Relaxed structures: Cd8SeTe7

In Cd8SeTe7, one Se atom in 4 was replaced by P, Cl or As. All runs used one cell of 64 atoms, in which the atoms and the lattice relaxed.

Cd8SeTe7 (P3m1), relaxed in r2SCAN:
{"group": "P3m1", "cell": {"a": 4.598, "c": 30.104}, "sites": [["Cd", "1a", 0, 0, 0.1221], ["Cd", "1a", 0, 0, 0.3759], ["Cd", "1a", 0, 0, 0.6296], ["Cd", "1a", 0, 0, 0.8685], ["Cd", "1c", "2/3", "1/3", 0.249], ["Cd", "1c", "2/3", "1/3", 0.5027], ["Cd", "1c", "2/3", "1/3", 0.7565], ["Cd", "1c", "2/3", "1/3", 0.9953], ["Se", "1a", 0, 0, 0.7801], ["Te", "1a", 0, 0, 0.0278], ["Te", "1a", 0, 0, 0.2815], ["Te", "1a", 0, 0, 0.5352], ["Te", "1c", "2/3", "1/3", 0.1546], ["Te", "1c", "2/3", "1/3", 0.4083], ["Te", "1c", "2/3", "1/3", 0.6619], ["Te", "1c", "2/3", "1/3", 0.901]]}

Cd8SeTe7 (P3m1), relaxed in PBEsol:
{"group": "P3m1", "cell": {"a": 4.551, "c": 29.793}, "sites": [["Cd", "1a", 0, 0, 0.1314], ["Cd", "1a", 0, 0, 0.3706], ["Cd", "1a", 0, 0, 0.6242], ["Cd", "1a", 0, 0, 0.8778], ["Cd", "1c", "2/3", "1/3", 0.0046], ["Cd", "1c", "2/3", "1/3", 0.2435], ["Cd", "1c", "2/3", "1/3", 0.4974], ["Cd", "1c", "2/3", "1/3", 0.751], ["Se", "1a", 0, 0, 0.22], ["Te", "1a", 0, 0, 0.4649], ["Te", "1a", 0, 0, 0.7185], ["Te", "1a", 0, 0, 0.9721], ["Te", "1c", "2/3", "1/3", 0.0989], ["Te", "1c", "2/3", "1/3", 0.3382], ["Te", "1c", "2/3", "1/3", 0.5917], ["Te", "1c", "2/3", "1/3", 0.8453]]}

P substituting for Se in Cd8SeTe7 (P3m1), 1 in 4, relaxed in r2SCAN:
{"group": "P3m1", "cell": {"a": 9.166, "c": 30.167}, "sites": [["Cd", "1a", 0, 0, 0.1367], ["Cd", "1a", 0, 0, 0.3697], ["Cd", "1a", 0, 0, 0.6242], ["Cd", "1a", 0, 0, 0.8784], ["Cd", "1b", "1/3", "2/3", 0.0063], ["Cd", "1b", "1/3", "2/3", 0.2408], ["Cd", "1b", "1/3", "2/3", 0.4973], ["Cd", "1b", "1/3", "2/3", 0.7511], ["Cd", "3d", 0.0001, 0.5, 0.3697], ["Cd", "3d", 0.0003, 0.5001, 0.8782], ["Cd", "3d", 0.3112, 0.1556, 0.241], ["Cd", "3d", 0.3333, 0.1666, 0.7513], ["Cd", "3d", 0.3334, 0.1667, 0.4971], ["Cd", "3d", 0.334, 0.167, 0.0054], ["Cd", "3d", 0.5001, 0.0002, 0.6243], ["Cd", "3d", 0.5012, 0.0025, 0.1334], ["P", "1a", 0, 0, 0.2195], ["Se", "3d", 0.5013, 0.0026, 0.2209], ["Te", "1a", 0, 0, 0.4645], ["Te", "1a", 0, 0, 0.7184], ["Te", "1a", 0, 0, 0.9722], ["Te", "1b", "1/3", "2/3", 0.0999], ["Te", "1b", "1/3", "2/3", 0.337], ["Te", "1b", "1/3", "2/3", 0.5916], ["Te", "1b", "1/3", "2/3", 0.8451], ["Te", "3d", 0.0002, 0.5001, 0.4645], ["Te", "3d", 0.0008, 0.5004, 0.9721], ["Te", "3d", 0.3317, 0.1659, 0.0987], ["Te", "3d", 0.3333, 0.1667, 0.8453], ["Te", "3d", 0.3333, 0.1667, 0.5914], ["Te", "3d", 0.3338, 0.1669, 0.3375], ["Te", "3d", 0.5001, 0.0002, 0.7184]]}

P substituting for Se in Cd8SeTe7 (P3m1), 1 in 4, relaxed in PBEsol:
{"group": "P3m1", "cell": {"a": 9.07, "c": 29.848}, "sites": [["Cd", "1a", 0, 0, 0.1365], ["Cd", "1a", 0, 0, 0.3697], ["Cd", "1a", 0, 0, 0.6242], ["Cd", "1a", 0, 0, 0.8784], ["Cd", "1b", "1/3", "2/3", 0.0064], ["Cd", "1b", "1/3", "2/3", 0.2408], ["Cd", "1b", "1/3", "2/3", 0.4973], ["Cd", "1b", "1/3", "2/3", 0.751], ["Cd", "3d", 0, 0.5, 0.3698], ["Cd", "3d", 0.0003, 0.5002, 0.8782], ["Cd", "3d", 0.3116, 0.1558, 0.241], ["Cd", "3d", 0.3333, 0.1666, 0.7513], ["Cd", "3d", 0.3333, 0.1666, 0.4971], ["Cd", "3d", 0.3341, 0.1671, 0.0054], ["Cd", "3d", 0.5001, 0.0002, 0.6243], ["Cd", "3d", 0.5013, 0.0026, 0.1333], ["P", "1a", 0, 0, 0.2195], ["Se", "3d", 0.5015, 0.0031, 0.2211], ["Te", "1a", 0, 0, 0.4644], ["Te", "1a", 0, 0, 0.7183], ["Te", "1a", 0, 0, 0.9722], ["Te", "1b", "1/3", "2/3", 0.0999], ["Te", "1b", "1/3", "2/3", 0.337], ["Te", "1b", "1/3", "2/3", 0.5915], ["Te", "1b", "1/3", "2/3", 0.845], ["Te", "3d", 0.0002, 0.5001, 0.4644], ["Te", "3d", 0.0009, 0.5004, 0.9721], ["Te", "3d", 0.3314, 0.1657, 0.0987], ["Te", "3d", 0.3333, 0.1667, 0.8453], ["Te", "3d", 0.3333, 0.1667, 0.5914], ["Te", "3d", 0.3339, 0.1669, 0.3374], ["Te", "3d", 0.5001, 0.0002, 0.7183]]}

Cl substituting for Se in Cd8SeTe7 (P3m1), 1 in 4, spin-polarized, relaxed in r2SCAN:
{"group": "P3m1", "cell": {"a": 9.235, "c": 30.067}, "sites": [["Cd", "1a", 0, 0, 0.1273], ["Cd", "1a", 0, 0, 0.3712], ["Cd", "1a", 0, 0, 0.6242], ["Cd", "1a", 0, 0, 0.8774], ["Cd", "1b", "1/3", "2/3", 0.003], ["Cd", "1b", "1/3", "2/3", 0.2448], ["Cd", "1b", "1/3", "2/3", 0.4974], ["Cd", "1b", "1/3", "2/3", 0.751], ["Cd", "3d", 0.0002, 0.5001, 0.6242], ["Cd", "3d", 0.0035, 0.5018, 0.1312], ["Cd", "3d", 0.3328, 0.1664, 0.0044], ["Cd", "3d", 0.3334, 0.1667, 0.7508], ["Cd", "3d", 0.3337, 0.1669, 0.4977], ["Cd", "3d", 0.354, 0.177, 0.2435], ["Cd", "3d", 0.5002, 0.0004, 0.8775], ["Cd", "3d", 0.5004, 0.0008, 0.3708], ["Cl", "1a", 0, 0, 0.2172], ["Se", "3d", 0.0041, 0.502, 0.2195], ["Te", "1a", 0, 0, 0.4655], ["Te", "1a", 0, 0, 0.7188], ["Te", "1a", 0, 0, 0.9724], ["Te", "1b", "1/3", "2/3", 0.0978], ["Te", "1b", "1/3", "2/3", 0.3394], ["Te", "1b", "1/3", "2/3", 0.592], ["Te", "1b", "1/3", "2/3", 0.8458], ["Te", "3d", 0.0002, 0.5001, 0.7189], ["Te", "3d", 0.3321, 0.166, 0.338], ["Te", "3d", 0.3333, 0.1666, 0.8455], ["Te", "3d", 0.3334, 0.1667, 0.5922], ["Te", "3d", 0.3351, 0.1676, 0.0996], ["Te", "3d", 0.5002, 0.0003, 0.4653], ["Te", "3d", 0.5005, 0.0011, 0.9723]]}

Cl substituting for Se in Cd8SeTe7 (P3m1), 1 in 4, spin-polarized, relaxed in PBEsol:
{"group": "P3m1", "cell": {"a": 9.142, "c": 29.737}, "sites": [["Cd", "1a", 0, 0, 0.1275], ["Cd", "1a", 0, 0, 0.3713], ["Cd", "1a", 0, 0, 0.6242], ["Cd", "1a", 0, 0, 0.8773], ["Cd", "1b", "1/3", "2/3", 0.0028], ["Cd", "1b", "1/3", "2/3", 0.2449], ["Cd", "1b", "1/3", "2/3", 0.4973], ["Cd", "1b", "1/3", "2/3", 0.7511], ["Cd", "3d", 0.0003, 0.5002, 0.6242], ["Cd", "3d", 0.0035, 0.5018, 0.1309], ["Cd", "3d", 0.3325, 0.1662, 0.0045], ["Cd", "3d", 0.3334, 0.1667, 0.7508], ["Cd", "3d", 0.3338, 0.1669, 0.4977], ["Cd", "3d", 0.3537, 0.1769, 0.2436], ["Cd", "3d", 0.5002, 0.0005, 0.8775], ["Cd", "3d", 0.5005, 0.0009, 0.3707], ["Cl", "1a", 0, 0, 0.2179], ["Se", "3d", 0.0044, 0.5022, 0.2196], ["Te", "1a", 0, 0, 0.4656], ["Te", "1a", 0, 0, 0.7188], ["Te", "1a", 0, 0, 0.9723], ["Te", "1b", "1/3", "2/3", 0.0977], ["Te", "1b", "1/3", "2/3", 0.3394], ["Te", "1b", "1/3", "2/3", 0.5919], ["Te", "1b", "1/3", "2/3", 0.8459], ["Te", "3d", 0.0003, 0.5001, 0.7189], ["Te", "3d", 0.3319, 0.166, 0.3381], ["Te", "3d", 0.3333, 0.1667, 0.8455], ["Te", "3d", 0.3334, 0.1667, 0.5922], ["Te", "3d", 0.3352, 0.1676, 0.0997], ["Te", "3d", 0.5002, 0.0004, 0.4652], ["Te", "3d", 0.5007, 0.0013, 0.9724]]}

As substituting for Se in Cd8SeTe7 (P3m1), 1 in 4, relaxed in r2SCAN:
{"group": "P3m1", "cell": {"a": 9.179, "c": 30.174}, "sites": [["As", "1a", 0, 0, 0.2198], ["Cd", "1a", 0, 0, 0.1344], ["Cd", "1a", 0, 0, 0.3696], ["Cd", "1a", 0, 0, 0.6243], ["Cd", "1a", 0, 0, 0.8782], ["Cd", "1b", "1/3", "2/3", 0.006], ["Cd", "1b", "1/3", "2/3", 0.2416], ["Cd", "1b", "1/3", "2/3", 0.4978], ["Cd", "1b", "1/3", "2/3", 0.7508], ["Cd", "3d", 0.0004, 0.5002, 0.8779], ["Cd", "3d", 0.0007, 0.5004, 0.3704], ["Cd", "3d", 0.3205, 0.1603, 0.2421], ["Cd", "3d", 0.3329, 0.1664, 0.4973], ["Cd", "3d", 0.3333, 0.1666, 0.7512], ["Cd", "3d", 0.3345, 0.1672, 0.0047], ["Cd", "3d", 0.5002, 0.0004, 0.6243], ["Cd", "3d", 0.5011, 0.0023, 0.1327], ["Se", "3d", 0.5009, 0.0017, 0.2205], ["Te", "1a", 0, 0, 0.4646], ["Te", "1a", 0, 0, 0.7185], ["Te", "1a", 0, 0, 0.972], ["Te", "1b", "1/3", "2/3", 0.0997], ["Te", "1b", "1/3", "2/3", 0.3375], ["Te", "1b", "1/3", "2/3", 0.592], ["Te", "1b", "1/3", "2/3", 0.8449], ["Te", "3d", 0.0004, 0.5002, 0.4651], ["Te", "3d", 0.0011, 0.5006, 0.9717], ["Te", "3d", 0.333, 0.1665, 0.0981], ["Te", "3d", 0.3332, 0.1666, 0.5916], ["Te", "3d", 0.3333, 0.1666, 0.8452], ["Te", "3d", 0.3349, 0.1674, 0.3382], ["Te", "3d", 0.5001, 0.0003, 0.7184]]}

As substituting for Se in Cd8SeTe7 (P3m1), 1 in 4, relaxed in PBEsol:
{"group": "P3m1", "cell": {"a": 9.084, "c": 29.858}, "sites": [["As", "1a", 0, 0, 0.2198], ["Cd", "1a", 0, 0, 0.1341], ["Cd", "1a", 0, 0, 0.3696], ["Cd", "1a", 0, 0, 0.6244], ["Cd", "1a", 0, 0, 0.8782], ["Cd", "1b", "1/3", "2/3", 0.006], ["Cd", "1b", "1/3", "2/3", 0.2417], ["Cd", "1b", "1/3", "2/3", 0.4979], ["Cd", "1b", "1/3", "2/3", 0.7507], ["Cd", "3d", 0.0005, 0.5002, 0.8778], ["Cd", "3d", 0.0006, 0.5003, 0.3706], ["Cd", "3d", 0.3211, 0.1605, 0.2421], ["Cd", "3d", 0.3327, 0.1664, 0.4973], ["Cd", "3d", 0.3332, 0.1666, 0.7512], ["Cd", "3d", 0.3347, 0.1674, 0.0047], ["Cd", "3d", 0.5002, 0.0005, 0.6243], ["Cd", "3d", 0.5012, 0.0024, 0.1327], ["Se", "3d", 0.501, 0.0019, 0.2206], ["Te", "1a", 0, 0, 0.4645], ["Te", "1a", 0, 0, 0.7184], ["Te", "1a", 0, 0, 0.972], ["Te", "1b", "1/3", "2/3", 0.0997], ["Te", "1b", "1/3", "2/3", 0.3376], ["Te", "1b", "1/3", "2/3", 0.592], ["Te", "1b", "1/3", "2/3", 0.8448], ["Te", "3d", 0.0004, 0.5002, 0.4651], ["Te", "3d", 0.0013, 0.5006, 0.9717], ["Te", "3d", 0.3329, 0.1664, 0.0981], ["Te", "3d", 0.3332, 0.1666, 0.5916], ["Te", "3d", 0.3332, 0.1666, 0.8452], ["Te", "3d", 0.335, 0.1675, 0.3382], ["Te", "3d", 0.5002, 0.0003, 0.7184]]}
